Relaxed structures: Hg4ZnS5

A uniaxial stress strained Hg4ZnS5 along [100]. Positive strain is tensile. Indices refer to the conventional cell of the ordered crystal (I-4m2). On the cubic axes of the simpler crystal in which Zn and Hg aren't told apart, [100] is of the type <110>. The atoms and the rest of the lattice relaxed, so that the only stress is the imposed one.

Hg4ZnS5 (I-4m2), relaxed in optB88-vdW (VASP):
{"group": "I-4m2", "cell": {"a": 4.126, "c": 29.805}, "sites": [["Hg", "4e", 0, 0, 0.1978], ["Hg", "4e", 0, 0, 0.4067], ["S", "2d", 0, 0.5, 0.75], ["S", "4f", 0, 0.5, 0.1455], ["S", "4f", 0, 0.5, 0.5407], ["Zn", "2a", 0, 0, 0]]}

Hg4ZnS5 (I-4m2), relaxed in optPBE-vdW (VASP):
{"group": "I-4m2", "cell": {"a": 4.156, "c": 29.985}, "sites": [["Hg", "4e", 0, 0, 0.1978], ["Hg", "4e", 0, 0, 0.4067], ["S", "2d", 0, 0.5, 0.75], ["S", "4f", 0, 0.5, 0.1455], ["S", "4f", 0, 0.5, 0.5408], ["Zn", "2a", 0, 0, 0]]}

Hg4ZnS5 (I-4m2), relaxed in r2SCAN+D3(BJ) (our DFT code):
{"group": "I-4m2", "cell": {"a": 4.064, "c": 29.328}, "sites": [["Hg", "4e", 0, 0, 0.1978], ["Hg", "4e", 0, 0, 0.4067], ["S", "2d", 0, 0.5, 0.75], ["S", "4f", 0, 0.5, 0.1455], ["S", "4f", 0, 0.5, 0.5409], ["Zn", "2a", 0, 0, 0]]}

Hg4ZnS5 (I-4m2), relaxed in HSE06 (our DFT code):
{"group": "I-4m2", "cell": {"a": 4.098, "c": 29.36}, "sites": [["Hg", "4e", 0, 0, 0.198], ["Hg", "4e", 0, 0, 0.406], ["S", "2d", 0, 0.5, 0.75], ["S", "4f", 0, 0.5, 0.146], ["S", "4f", 0, 0.5, 0.5419], ["Zn", "2a", 0, 0, 0]]}

Hg4ZnS5 (I-4m2), relaxed in vdW-DF-cx (SIESTA):
{"group": "I-4m2", "cell": {"a": 4.08, "c": 28.858}, "sites": [["Hg", "4e", 0, 0, 0.1978], ["Hg", "4e", 0, 0, 0.4068], ["S", "2d", 0, 0.5, 0.75], ["S", "4f", 0, 0.5, 0.1455], ["S", "4f", 0, 0.5, 0.5411], ["Zn", "2a", 0, 0, 0]]}

Hg4ZnS5 (I-4m2), -0.5% uniaxial strain along [100], relaxed in r2SCAN (our DFT code):
{"group": "Imm2", "cell": {"a": 4.067, "b": 4.087, "c": 29.561}, "sites": [["Hg", "2a", 0, 0, 0.1979], ["Hg", "2a", 0, 0, 0.4068], ["Hg", "2a", 0, 0, 0.5935], ["Hg", "2a", 0, 0, 0.8023], ["S", "2b", 0, 0.5, 0.0409], ["S", "2b", 0, 0.5, 0.2499], ["S", "2b", 0, 0.5, 0.4589], ["S", "2b", 0, 0.5, 0.6455], ["S", "2b", 0, 0.5, 0.8543], ["Zn", "2a", 0, 0, 0.0001]]}

Hg4ZnS5 (I-4m2), -0.5% uniaxial strain along [100], relaxed in PBEsol (our DFT code):
{"group": "Imm2", "cell": {"a": 4.04, "b": 4.06, "c": 29.234}, "sites": [["Hg", "2b", 0, 0.5, 0.198], ["Hg", "2b", 0, 0.5, 0.4066], ["Hg", "2b", 0, 0.5, 0.5937], ["Hg", "2b", 0, 0.5, 0.8023], ["S", "2a", 0, 0, 0.0411], ["S", "2a", 0, 0, 0.2499], ["S", "2a", 0, 0, 0.4586], ["S", "2a", 0, 0, 0.6456], ["S", "2a", 0, 0, 0.8542], ["Zn", "2b", 0, 0.5, 0.0001]]}

Hg4ZnS5 (I-4m2), -0.5% uniaxial strain along [100], relaxed in HSE06 (our DFT code):
{"group": "Imm2", "cell": {"a": 4.078, "b": 4.097, "c": 29.462}, "sites": [["Hg", "2b", 0, 0.5, 0.1981], ["Hg", "2b", 0, 0.5, 0.4061], ["Hg", "2b", 0, 0.5, 0.5941], ["Hg", "2b", 0, 0.5, 0.8021], ["S", "2a", 0, 0, 0.0418], ["S", "2a", 0, 0, 0.2499], ["S", "2a", 0, 0, 0.458], ["S", "2a", 0, 0, 0.6459], ["S", "2a", 0, 0, 0.8539], ["Zn", "2b", 0, 0.5, 0.0001]]}

Hg4ZnS5 (I-4m2), -0.5% uniaxial strain along [100], relaxed in vdW-DF-cx (SIESTA):
{"group": "Imm2", "cell": {"a": 4.059, "b": 4.079, "c": 28.983}, "sites": [["Hg", "2b", 0, 0.5, 0.198], ["Hg", "2b", 0, 0.5, 0.4069], ["Hg", "2b", 0, 0.5, 0.5934], ["Hg", "2b", 0, 0.5, 0.8023], ["S", "2a", 0, 0, 0.041], ["S", "2a", 0, 0, 0.2499], ["S", "2a", 0, 0, 0.4587], ["S", "2a", 0, 0, 0.6454], ["S", "2a", 0, 0, 0.8543], ["Zn", "2b", 0, 0.5, 0.0001]]}

Hg4ZnS5 (I-4m2), +0.5% uniaxial strain along [100], relaxed in r2SCAN (our DFT code):
{"group": "Imm2", "cell": {"a": 4.089, "b": 4.108, "c": 29.339}, "sites": [["Hg", "2a", 0, 0, 0.1979], ["Hg", "2a", 0, 0, 0.4068], ["Hg", "2a", 0, 0, 0.5935], ["Hg", "2a", 0, 0, 0.8023], ["S", "2b", 0, 0.5, 0.0408], ["S", "2b", 0, 0.5, 0.2499], ["S", "2b", 0, 0.5, 0.459], ["S", "2b", 0, 0.5, 0.6455], ["S", "2b", 0, 0.5, 0.8543], ["Zn", "2a", 0, 0, 0.0001]]}

Hg4ZnS5 (I-4m2), +0.5% uniaxial strain along [100], relaxed in PBEsol (our DFT code):
{"group": "Imm2", "cell": {"a": 4.061, "b": 4.08, "c": 29.019}, "sites": [["Hg", "2a", 0, 0, 0.198], ["Hg", "2a", 0, 0, 0.4066], ["Hg", "2a", 0, 0, 0.5937], ["Hg", "2a", 0, 0, 0.8023], ["S", "2b", 0, 0.5, 0.0411], ["S", "2b", 0, 0.5, 0.2499], ["S", "2b", 0, 0.5, 0.4587], ["S", "2b", 0, 0.5, 0.6456], ["S", "2b", 0, 0.5, 0.8542], ["Zn", "2a", 0, 0, 0.0001]]}

Hg4ZnS5 (I-4m2), +0.5% uniaxial strain along [100], relaxed in HSE06 (our DFT code):
{"group": "Imm2", "cell": {"a": 4.099, "b": 4.119, "c": 29.251}, "sites": [["Hg", "2a", 0, 0, 0.1981], ["Hg", "2a", 0, 0, 0.4062], ["Hg", "2a", 0, 0, 0.5941], ["Hg", "2a", 0, 0, 0.8021], ["S", "2b", 0, 0.5, 0.0417], ["S", "2b", 0, 0.5, 0.2499], ["S", "2b", 0, 0.5, 0.4581], ["S", "2b", 0, 0.5, 0.6459], ["S", "2b", 0, 0.5, 0.8539], ["Zn", "2a", 0, 0, 0.0001]]}

Hg4ZnS5 (I-4m2), +0.5% uniaxial strain along [100], relaxed in vdW-DF-cx (SIESTA):
{"group": "Imm2", "cell": {"a": 4.081, "b": 4.1, "c": 28.733}, "sites": [["Hg", "2b", 0, 0.5, 0.1979], ["Hg", "2b", 0, 0.5, 0.407], ["Hg", "2b", 0, 0.5, 0.5933], ["Hg", "2b", 0, 0.5, 0.8024], ["S", "2a", 0, 0, 0.0409], ["S", "2a", 0, 0, 0.2499], ["S", "2a", 0, 0, 0.4588], ["S", "2a", 0, 0, 0.6454], ["S", "2a", 0, 0, 0.8544], ["Zn", "2b", 0, 0.5, 0.0001]]}

Hg4ZnS5 (I-4m2), +1% uniaxial strain along [100], relaxed in r2SCAN (our DFT code):
{"group": "Imm2", "cell": {"a": 4.09, "b": 4.129, "c": 29.225}, "sites": [["Hg", "2b", 0, 0.5, 0.198], ["Hg", "2b", 0, 0.5, 0.407], ["Hg", "2b", 0, 0.5, 0.5936], ["Hg", "2b", 0, 0.5, 0.8025], ["S", "2a", 0, 0, 0.0407], ["S", "2a", 0, 0, 0.2498], ["S", "2a", 0, 0, 0.4589], ["S", "2a", 0, 0, 0.6453], ["S", "2a", 0, 0, 0.8542], ["Zn", "2b", 0, 0.5, 0.0001]]}

Hg4ZnS5 (I-4m2), +1% uniaxial strain along [100], relaxed in PBEsol (our DFT code):
{"group": "Imm2", "cell": {"a": 4.061, "b": 4.101, "c": 28.909}, "sites": [["Hg", "2a", 0, 0, 0.1981], ["Hg", "2a", 0, 0, 0.4068], ["Hg", "2a", 0, 0, 0.5938], ["Hg", "2a", 0, 0, 0.8024], ["S", "2b", 0, 0.5, 0.0409], ["S", "2b", 0, 0.5, 0.2498], ["S", "2b", 0, 0.5, 0.4586], ["S", "2b", 0, 0.5, 0.6455], ["S", "2b", 0, 0.5, 0.8541], ["Zn", "2a", 0, 0, 0.0001]]}

Hg4ZnS5 (I-4m2), +1% uniaxial strain along [100], relaxed in optB88-vdW (VASP):
{"group": "Imm2", "cell": {"a": 4.128, "b": 4.167, "c": 29.575}, "sites": [["Hg", "2b", 0, 0.5, 0.198], ["Hg", "2b", 0, 0.5, 0.407], ["Hg", "2b", 0, 0.5, 0.5935], ["Hg", "2b", 0, 0.5, 0.8025], ["S", "2a", 0, 0, 0.0404], ["S", "2a", 0, 0, 0.2498], ["S", "2a", 0, 0, 0.4591], ["S", "2a", 0, 0, 0.6453], ["S", "2a", 0, 0, 0.8543], ["Zn", "2b", 0, 0.5, 0.0001]]}

Hg4ZnS5 (I-4m2), +1% uniaxial strain along [100], relaxed in optPBE-vdW (VASP):
{"group": "Imm2", "cell": {"a": 4.158, "b": 4.197, "c": 29.76}, "sites": [["Hg", "2a", 0, 0, 0.198], ["Hg", "2a", 0, 0, 0.4069], ["Hg", "2a", 0, 0, 0.5935], ["Hg", "2a", 0, 0, 0.8025], ["S", "2b", 0, 0.5, 0.0405], ["S", "2b", 0, 0.5, 0.2498], ["S", "2b", 0, 0.5, 0.459], ["S", "2b", 0, 0.5, 0.6453], ["S", "2b", 0, 0.5, 0.8543], ["Zn", "2a", 0, 0, 0.0001]]}

Hg4ZnS5 (I-4m2), +1% uniaxial strain along [100], relaxed in r2SCAN+D3(BJ) (our DFT code):
{"group": "Imm2", "cell": {"a": 4.066, "b": 4.105, "c": 29.097}, "sites": [["Hg", "2b", 0, 0.5, 0.198], ["Hg", "2b", 0, 0.5, 0.407], ["Hg", "2b", 0, 0.5, 0.5935], ["Hg", "2b", 0, 0.5, 0.8025], ["S", "2a", 0, 0, 0.0406], ["S", "2a", 0, 0, 0.2498], ["S", "2a", 0, 0, 0.4589], ["S", "2a", 0, 0, 0.6453], ["S", "2a", 0, 0, 0.8543], ["Zn", "2b", 0, 0.5, 0.0001]]}

Hg4ZnS5 (I-4m2), +1% uniaxial strain along [100], relaxed in HSE06 (our DFT code):
{"group": "Imm2", "cell": {"a": 4.1, "b": 4.139, "c": 29.144}, "sites": [["Hg", "2a", 0, 0, 0.1982], ["Hg", "2a", 0, 0, 0.4063], ["Hg", "2a", 0, 0, 0.5942], ["Hg", "2a", 0, 0, 0.8023], ["S", "2b", 0, 0.5, 0.0416], ["S", "2b", 0, 0.5, 0.2498], ["S", "2b", 0, 0.5, 0.458], ["S", "2b", 0, 0.5, 0.6458], ["S", "2b", 0, 0.5, 0.8538], ["Zn", "2a", 0, 0, 0.0001]]}

Hg4ZnS5 (I-4m2), +1% uniaxial strain along [100], relaxed in vdW-DF-cx (SIESTA):
{"group": "Imm2", "cell": {"a": 4.082, "b": 4.12, "c": 28.602}, "sites": [["Hg", "2a", 0, 0, 0.198], ["Hg", "2a", 0, 0, 0.4073], ["Hg", "2a", 0, 0, 0.5933], ["Hg", "2a", 0, 0, 0.8025], ["S", "2b", 0, 0.5, 0.0407], ["S", "2b", 0, 0.5, 0.2498], ["S", "2b", 0, 0.5, 0.4587], ["S", "2b", 0, 0.5, 0.6452], ["S", "2b", 0, 0.5, 0.8543], ["Zn", "2a", 0, 0, 0.0001]]}

Hg4ZnS5 (I-4m2), +1% uniaxial strain along [100], other dimensions held, relaxed in r2SCAN (our DFT code):
{"group": "Imm2", "cell": {"a": 4.088, "b": 4.129, "c": 29.451}, "sites": [["Hg", "2b", 0, 0.5, 0.1981], ["Hg", "2b", 0, 0.5, 0.4069], ["Hg", "2b", 0, 0.5, 0.5936], ["Hg", "2b", 0, 0.5, 0.8025], ["S", "2a", 0, 0, 0.0407], ["S", "2a", 0, 0, 0.2498], ["S", "2a", 0, 0, 0.4588], ["S", "2a", 0, 0, 0.6454], ["S", "2a", 0, 0, 0.8542], ["Zn", "2b", 0, 0.5, 0.0001]]}

Hg4ZnS5 (I-4m2), +1% uniaxial strain along [100], other dimensions held, relaxed in PBEsol (our DFT code):
{"group": "Imm2", "cell": {"a": 4.06, "b": 4.101, "c": 29.127}, "sites": [["Hg", "2a", 0, 0, 0.1981], ["Hg", "2a", 0, 0, 0.4067], ["Hg", "2a", 0, 0, 0.5938], ["Hg", "2a", 0, 0, 0.8024], ["S", "2b", 0, 0.5, 0.041], ["S", "2b", 0, 0.5, 0.2498], ["S", "2b", 0, 0.5, 0.4585], ["S", "2b", 0, 0.5, 0.6455], ["S", "2b", 0, 0.5, 0.854], ["Zn", "2a", 0, 0, 0.0001]]}

Hg4ZnS5 (I-4m2), +1% uniaxial strain along [100], other dimensions held, relaxed in HSE06 (our DFT code):
{"group": "Imm2", "cell": {"a": 4.098, "b": 4.139, "c": 29.356}, "sites": [["Hg", "2a", 0, 0, 0.1983], ["Hg", "2a", 0, 0, 0.4063], ["Hg", "2a", 0, 0, 0.5942], ["Hg", "2a", 0, 0, 0.8022], ["S", "2b", 0, 0.5, 0.0417], ["S", "2b", 0, 0.5, 0.2498], ["S", "2b", 0, 0.5, 0.4579], ["S", "2b", 0, 0.5, 0.6458], ["S", "2b", 0, 0.5, 0.8538], ["Zn", "2a", 0, 0, 0.0001]]}

Hg4ZnS5 (I-4m2), +1% uniaxial strain along [100], other dimensions held, relaxed in vdW-DF-cx (SIESTA):
{"group": "Imm2", "cell": {"a": 4.079, "b": 4.12, "c": 28.863}, "sites": [["Hg", "2b", 0, 0.5, 0.1981], ["Hg", "2b", 0, 0.5, 0.4071], ["Hg", "2b", 0, 0.5, 0.5935], ["Hg", "2b", 0, 0.5, 0.8025], ["S", "2a", 0, 0, 0.0409], ["S", "2a", 0, 0, 0.2497], ["S", "2a", 0, 0, 0.4585], ["S", "2a", 0, 0, 0.6453], ["S", "2a", 0, 0, 0.8542], ["Zn", "2b", 0, 0.5, 0.0002]]}
